Relaxed structures: Al2Cu

Biaxial strain was applied to Al2Cu in the (001) plane. Positive strain is tensile. The atoms and the rest of the lattice relaxed, so that the only stress is the imposed one.

Al2Cu (Fm-3m), relaxed in PBEsol+D3(BJ) (GPAW):
{"group": "Fm-3m", "cell": {"a": 5.673}, "sites": [["Al", "8c", 0.25, 0.25, 0.25], ["Cu", "4b", 0, 0, 0.5]]}

Al2Cu (Fm-3m), relaxed in r2SCAN+D4 (VASP):
{"group": "Fm-3m", "cell": {"a": 5.711}, "sites": [["Al", "8c", 0.25, 0.25, 0.25], ["Cu", "4b", 0, 0, 0.5]]}

Al2Cu (Fm-3m), relaxed in LDA (SIESTA):
{"group": "Fm-3m", "cell": {"a": 5.692}, "sites": [["Al", "8c", 0.25, 0.25, 0.25], ["Cu", "4b", 0, 0, 0.5]]}

Al2Cu (Fm-3m), -1% biaxial strain in the (001) plane, relaxed in r2SCAN (VASP):
{"group": "I4/mmm", "cell": {"a": 4.012, "c": 5.782}, "sites": [["Al", "4d", 0, 0.5, 0.25], ["Cu", "2b", 0, 0, 0.5]]}

Al2Cu (Fm-3m), -1% biaxial strain in the (001) plane, relaxed in PBEsol (Quantum ESPRESSO) (doubtful):
{"group": "I4/mmm", "cell": {"a": 4.004, "c": 5.768}, "sites": [["Al", "4d", 0, 0.5, 0.25], ["Cu", "2b", 0, 0, 0.5]]}

Al2Cu (Fm-3m), -1% biaxial strain in the (001) plane, relaxed in r2SCAN+D4 (VASP):
{"group": "I4/mmm", "cell": {"a": 3.998, "c": 5.761}, "sites": [["Al", "4d", 0, 0.5, 0.25], ["Cu", "2b", 0, 0, 0.5]]}

Al2Cu (Fm-3m), -1% biaxial strain in the (001) plane, relaxed in LDA (SIESTA):
{"group": "I4/mmm", "cell": {"a": 3.985, "c": 5.743}, "sites": [["Al", "4d", 0, 0.5, 0.25], ["Cu", "2b", 0, 0, 0.5]]}

Al2Cu (Fm-3m), -2% biaxial strain in the (001) plane, relaxed in r2SCAN (VASP):
{"group": "I4/mmm", "cell": {"a": 3.972, "c": 5.828}, "sites": [["Al", "4d", 0, 0.5, 0.25], ["Cu", "2b", 0, 0, 0.5]]}

Al2Cu (Fm-3m), -2% biaxial strain in the (001) plane, relaxed in PBEsol (Quantum ESPRESSO) (doubtful):
{"group": "I4/mmm", "cell": {"a": 3.964, "c": 5.822}, "sites": [["Al", "4d", 0, 0.5, 0.25], ["Cu", "2b", 0, 0, 0.5]]}

Al2Cu (Fm-3m), -2% biaxial strain in the (001) plane, relaxed in r2SCAN+D4 (VASP):
{"group": "I4/mmm", "cell": {"a": 3.958, "c": 5.807}, "sites": [["Al", "4d", 0, 0.5, 0.25], ["Cu", "2b", 0, 0, 0.5]]}

Al2Cu (Fm-3m), -2% biaxial strain in the (001) plane, relaxed in LDA (SIESTA):
{"group": "I4/mmm", "cell": {"a": 3.945, "c": 5.788}, "sites": [["Al", "4d", 0, 0.5, 0.25], ["Cu", "2b", 0, 0, 0.5]]}

Al2Cu (Fm-3m), -3% biaxial strain in the (001) plane, relaxed in r2SCAN (VASP):
{"group": "I4/mmm", "cell": {"a": 3.931, "c": 5.882}, "sites": [["Al", "4d", 0, 0.5, 0.25], ["Cu", "2b", 0, 0, 0.5]]}

Al2Cu (Fm-3m), -3% biaxial strain in the (001) plane, relaxed in PBEsol (Quantum ESPRESSO) (doubtful):
{"group": "I4/mmm", "cell": {"a": 3.923, "c": 5.874}, "sites": [["Al", "4d", 0, 0.5, 0.25], ["Cu", "2b", 0, 0, 0.5]]}

Al2Cu (Fm-3m), -3% biaxial strain in the (001) plane, relaxed in PBEsol+D3(BJ) (GPAW):
{"group": "I4/mmm", "cell": {"a": 3.891, "c": 5.83}, "sites": [["Al", "4d", 0, 0.5, 0.25], ["Cu", "2b", 0, 0, 0.5]]}

Al2Cu (Fm-3m), -3% biaxial strain in the (001) plane, relaxed in r2SCAN+D4 (VASP):
{"group": "I4/mmm", "cell": {"a": 3.918, "c": 5.862}, "sites": [["Al", "4d", 0, 0.5, 0.25], ["Cu", "2b", 0, 0, 0.5]]}

Al2Cu (Fm-3m), -3% biaxial strain in the (001) plane, relaxed in LDA (SIESTA):
{"group": "I4/mmm", "cell": {"a": 3.904, "c": 5.842}, "sites": [["Al", "4d", 0, 0.5, 0.25], ["Cu", "2b", 0, 0, 0.5]]}

Al2Cu (Fm-3m), -3% biaxial strain in the (001) plane, other dimensions held, relaxed in r2SCAN (VASP):
{"group": "I4/mmm", "cell": {"a": 3.931, "c": 5.732}, "sites": [["Al", "4d", 0, 0.5, 0.25], ["Cu", "2b", 0, 0, 0.5]]}

Al2Cu (Fm-3m), -3% biaxial strain in the (001) plane, other dimensions held, relaxed in PBEsol (Quantum ESPRESSO) (doubtful):
{"group": "I4/mmm", "cell": {"a": 3.923, "c": 5.72}, "sites": [["Al", "4d", 0, 0.5, 0.25], ["Cu", "2b", 0, 0, 0.5]]}

Al2Cu (Fm-3m), -3% biaxial strain in the (001) plane, other dimensions held, relaxed in r2SCAN+D4 (VASP):
{"group": "I4/mmm", "cell": {"a": 3.918, "c": 5.712}, "sites": [["Al", "4d", 0, 0.5, 0.25], ["Cu", "2b", 0, 0, 0.5]]}

Al2Cu (Fm-3m), -3% biaxial strain in the (001) plane, other dimensions held, relaxed in LDA (SIESTA):
{"group": "I4/mmm", "cell": {"a": 3.904, "c": 5.692}, "sites": [["Al", "4d", 0, 0.5, 0.25], ["Cu", "2b", 0, 0, 0.5]]}
